Relaxed structures: Fe3O4

A uniaxial stress strained Fe3O4 along [110]. Positive strain is tensile. The atoms and the rest of the lattice relaxed, so that the only stress is the imposed one.

Fe3O4 (Fd-3m), spin-polarized, relaxed in r2SCAN (VASP):
{"group": "Fd-3m", "origin": 2, "cell": {"a": 8.35}, "sites": [["Fe", "8b", 0.125, 0.125, 0.625], ["Fe", "16c", 0, 0, 0], ["O", "32e", 0.0047, 0.0047, 0.2453]]}

Fe3O4 (Fd-3m), -1% uniaxial strain along [110], spin-polarized, relaxed in r2SCAN (VASP):
{"group": "Imma", "cell": {"a": 5.848, "b": 5.961, "c": 8.378}, "sites": [["Fe", "4a", 0, 0, 0], ["Fe", "4d", 0.25, 0.25, 0.75], ["Fe", "4e", 0, 0.25, 0.3744], ["O", "8h", 0, 0.0093, 0.7522], ["O", "8i", 0.238, 0.25, 0.9948]]}

Fe3O4 (Fd-3m), -1% uniaxial strain along [110], spin-polarized, relaxed in PBEsol (VASP):
{"group": "Imma", "cell": {"a": 5.787, "b": 5.863, "c": 8.301}, "sites": [["Fe", "4a", 0, 0, 0], ["Fe", "4d", 0.25, 0.25, 0.75], ["Fe", "4e", 0, 0.25, 0.3737], ["O", "8h", 0, 0.0084, 0.7551], ["O", "8i", 0.2413, 0.25, 0.9948]]}

Fe3O4 (Fd-3m), +1% uniaxial strain along [110], spin-polarized, relaxed in r2SCAN (VASP):
{"group": "Imma", "cell": {"a": 5.858, "b": 5.966, "c": 8.365}, "sites": [["Fe", "4a", 0, 0, 0], ["Fe", "4d", 0.25, 0.25, 0.75], ["Fe", "4e", 0, 0.25, 0.3746], ["O", "8h", 0, 0.0095, 0.7519], ["O", "8i", 0.2378, 0.25, 0.995]]}

Fe3O4 (Fd-3m), +2% uniaxial strain along [110], spin-polarized, relaxed in r2SCAN (VASP):
{"group": "Imma", "cell": {"a": 5.843, "b": 6.025, "c": 8.329}, "sites": [["Fe", "4a", 0, 0, 0], ["Fe", "4d", 0.25, 0.25, 0.75], ["Fe", "4e", 0, 0.25, 0.3734], ["O", "8h", 0, 0.0097, 0.7514], ["O", "8i", 0.2371, 0.25, 0.9953]]}

Fe3O4 (Fd-3m), +2% uniaxial strain along [110], spin-polarized, relaxed in PBEsol (VASP):
{"group": "Imma", "cell": {"a": 5.811, "b": 5.962, "c": 8.197}, "sites": [["Fe", "4a", 0, 0, 0], ["Fe", "4d", 0.25, 0.25, 0.75], ["Fe", "4e", 0, 0.25, 0.3723], ["O", "8h", 0, 0.01, 0.7533], ["O", "8i", 0.2395, 0.25, 0.9965]]}

Fe3O4 (Fd-3m), +2% uniaxial strain along [110], other dimensions held, spin-polarized, relaxed in r2SCAN (VASP):
{"group": "Imma", "cell": {"a": 5.907, "b": 6.025, "c": 8.353}, "sites": [["Fe", "4a", 0, 0, 0], ["Fe", "4d", 0.25, 0.25, 0.75], ["Fe", "4e", 0, 0.25, 0.3745], ["O", "8h", 0, 0.0101, 0.751], ["O", "8i", 0.2368, 0.25, 0.9956]]}

Fe3O4 (Fd-3m), +2% uniaxial strain along [110], other dimensions held, spin-polarized, relaxed in PBEsol (VASP):
{"group": "Imma", "cell": {"a": 5.845, "b": 5.962, "c": 8.267}, "sites": [["Fe", "4a", 0, 0, 0], ["Fe", "4d", 0.25, 0.25, 0.75], ["Fe", "4e", 0, 0.25, 0.373], ["O", "8h", 0, 0.0096, 0.7538], ["O", "8i", 0.2399, 0.25, 0.9959]]}
